Relaxed structures: La2AuGe

One point defect at a time was put into La2AuGe: Ge vacancy; Au-on-Ge antisite. The perfect cell has 32 atoms. Its lattice was held, and the atoms relaxed.

A neutral Ge vacancy in La2AuGe (P21/m), 32-atom cell, relaxed in r2SCAN:
31
Lattice="0 -9.0097 0 3.0999 4.5048 8.0565 -9.2106 0 8.0237" pbc="T T T"
Au -1.392 -7.903 1.671
Au -1.392 -3.359 1.671
La -0.155 -5.631 3.455
La -0.089 -1.126 3.476
La -3.019 -7.875 4.629
La -3.019 -3.387 4.629
Ge -5.987 -7.884 5.638
Ge -5.987 -3.378 5.638
Ge 0.215 -3.369 5.677
Ge 0.215 1.116 5.677
Au -1.644 -5.631 6.391
Au -1.615 -1.126 6.392
La -4.702 -1.126 7.447
La 1.489 3.379 7.481
La -4.695 -5.631 7.58
La 1.567 -1.126 7.568
La -7.585 -7.973 8.493
La -7.585 -3.289 8.493
La -1.418 -3.389 8.576
La -1.418 1.136 8.576
Au -4.556 -3.349 9.716
Au -4.556 1.097 9.716
Ge -6.263 -1.126 10.375
Ge -0.128 -1.126 10.44
Ge -0.13 3.379 10.458
La -3.152 3.379 11.419
La -3.103 -1.126 11.49
La -6.022 -3.298 12.661
La -6.022 1.046 12.661
Au -4.732 3.379 14.293
Au -4.625 -1.126 14.487

A neutral Ge vacancy in La2AuGe (P21/m), 32-atom cell, relaxed in PBEsol:
31
Lattice="0 -8.8467 0 3.0866 4.4233 7.9198 -9.0913 0 7.8567" pbc="T T T"
Au -1.465 -7.747 1.664
Au -1.465 -3.311 1.664
La -0.109 -5.529 3.357
La -0.054 -1.106 3.368
La -2.986 -7.735 4.58
La -2.986 -3.323 4.58
Ge -5.936 -7.744 5.52
Ge -5.936 -3.315 5.52
Ge 0.197 -3.319 5.579
Ge 0.197 1.108 5.579
Au -1.519 -5.529 6.249
Au -1.488 -1.106 6.246
La -4.588 -1.106 7.306
La -4.585 -5.529 7.395
La 1.586 -1.106 7.416
La 1.524 3.318 7.372
La -7.518 -7.82 8.34
La -7.518 -3.239 8.34
La -1.421 -3.326 8.423
La -1.421 1.114 8.423
Au -4.538 -3.3 9.55
Au -4.538 1.088 9.55
Ge -6.166 -1.106 10.176
Ge -0.069 -1.106 10.262
Ge -0.075 3.318 10.27
La -3.026 -1.106 11.233
La -3.04 3.318 11.179
La -5.953 -3.254 12.439
La -5.953 1.042 12.439
Au -4.565 3.318 14.029
Au -4.489 -1.106 14.173

A neutral Au-on-Ge antisite in La2AuGe (P21/m), 32-atom cell, relaxed in r2SCAN:
32
Lattice="0 -9.0097 0 3.0999 4.5048 8.0565 -9.2106 0 8.0237" pbc="T T T"
Au -1.407 -7.891 1.698
Au -1.407 -3.371 1.698
La -0.063 -5.631 3.448
La -0.081 -1.126 3.46
La -2.991 -7.854 4.631
La -2.991 -3.408 4.631
Ge -5.993 -7.883 5.633
Ge -5.993 -3.379 5.633
Ge 0.194 -3.349 5.709
Ge 0.194 1.097 5.709
Au -1.607 -5.631 6.404
Au -1.622 -1.126 6.38
La -4.688 -1.126 7.442
La -4.685 -5.631 7.541
La 1.46 3.379 7.531
La 1.54 -1.126 7.555
La -7.602 -7.935 8.521
La -7.602 -3.327 8.521
La -1.432 -3.38 8.592
La -1.432 1.128 8.592
Au -4.497 -3.327 9.68
Au -4.497 1.074 9.68
Au -6.335 -5.631 10.371
Ge -6.238 -1.126 10.363
Ge -0.117 -1.126 10.415
Ge -0.138 3.379 10.48
La -3.169 3.379 11.442
La -3.093 -1.126 11.475
La -6.053 -3.334 12.637
La -6.053 1.081 12.637
Au -4.72 3.379 14.339
Au -4.651 -1.126 14.434

A neutral Au-on-Ge antisite in La2AuGe (P21/m), 32-atom cell, relaxed in PBEsol:
32
Lattice="0 -8.8467 0 3.0866 4.4233 7.9198 -9.0913 0 7.8567" pbc="T T T"
Au -1.466 -7.747 1.687
Au -1.466 -3.312 1.687
La -0.04 -5.529 3.362
La -0.045 -1.106 3.368
La -2.974 -7.718 4.588
La -2.974 -3.34 4.588
Ge -5.949 -7.743 5.514
Ge -5.949 -3.316 5.514
Ge 0.18 -3.304 5.608
Ge 0.18 1.092 5.608
Au -1.502 -1.106 6.244
Au -1.507 -5.529 6.268
La -4.587 -1.106 7.28
La -4.595 -5.529 7.377
La 1.57 -1.106 7.415
La 1.505 3.318 7.398
La -7.543 -7.798 8.361
La -7.543 -3.26 8.361
La -1.423 -3.316 8.443
La -1.423 1.104 8.443
Au -4.471 -3.255 9.509
Au -4.471 1.043 9.509
Au -6.212 -5.529 10.155
Ge -6.131 -1.106 10.151
Ge -0.055 -1.106 10.245
Ge -0.081 3.318 10.291
La -3.002 -1.106 11.232
La -3.068 3.318 11.196
La -5.976 -3.271 12.413
La -5.976 1.059 12.413
Au -4.57 3.318 14.05
Au -4.51 -1.106 14.145
